Relaxed structures: MoB

In MoB, every Mo atom was replaced by V, W or Re. Each began in the structure of MoB, and the atoms and the lattice relaxed within its symmetry.

MoB (Cmcm), relaxed in r2SCAN+rVV10 (VASP):
{"group": "Cmcm", "cell": {"a": 3.144, "b": 8.49, "c": 3.081}, "sites": [["B", "4c", 0, 0.4401, 0.25], ["Mo", "4c", 0, 0.1445, 0.25]]}

VB (Cmcm), relaxed in r2SCAN+rVV10 (VASP):
{"group": "Cmcm", "cell": {"a": 3.029, "b": 8.005, "c": 2.957}, "sites": [["B", "4c", 0, 0.4372, 0.25], ["V", "4c", 0, 0.1479, 0.25]]}

ReB (Cmcm), unstable to distortion according to a learned potential, relaxed in r2SCAN (VASP):
{"group": "Cmcm", "cell": {"a": 2.986, "b": 9.113, "c": 2.972}, "sites": [["B", "4c", 0, 0.4414, 0.25], ["Re", "4c", 0, 0.1398, 0.25]]}

ReB (Cmcm), unstable to distortion according to a learned potential, relaxed in r2SCAN+rVV10 (VASP):
{"group": "Cmcm", "cell": {"a": 2.985, "b": 9.089, "c": 2.971}, "sites": [["B", "4c", 0, 0.4411, 0.25], ["Re", "4c", 0, 0.14, 0.25]]}

VB (Cmcm), held on the lattice of MoB, relaxed in r2SCAN (VASP):
{"group": "Cmcm", "cell": {"a": 3.15, "b": 8.507, "c": 3.085}, "sites": [["B", "4c", 0, 0.4403, 0.25], ["V", "4c", 0, 0.146, 0.25]]}

VB (Cmcm), held on the lattice of MoB, relaxed in r2SCAN+rVV10 (VASP):
{"group": "Cmcm", "cell": {"a": 3.144, "b": 8.491, "c": 3.08}, "sites": [["B", "4c", 0, 0.44, 0.25], ["V", "4c", 0, 0.1462, 0.25]]}
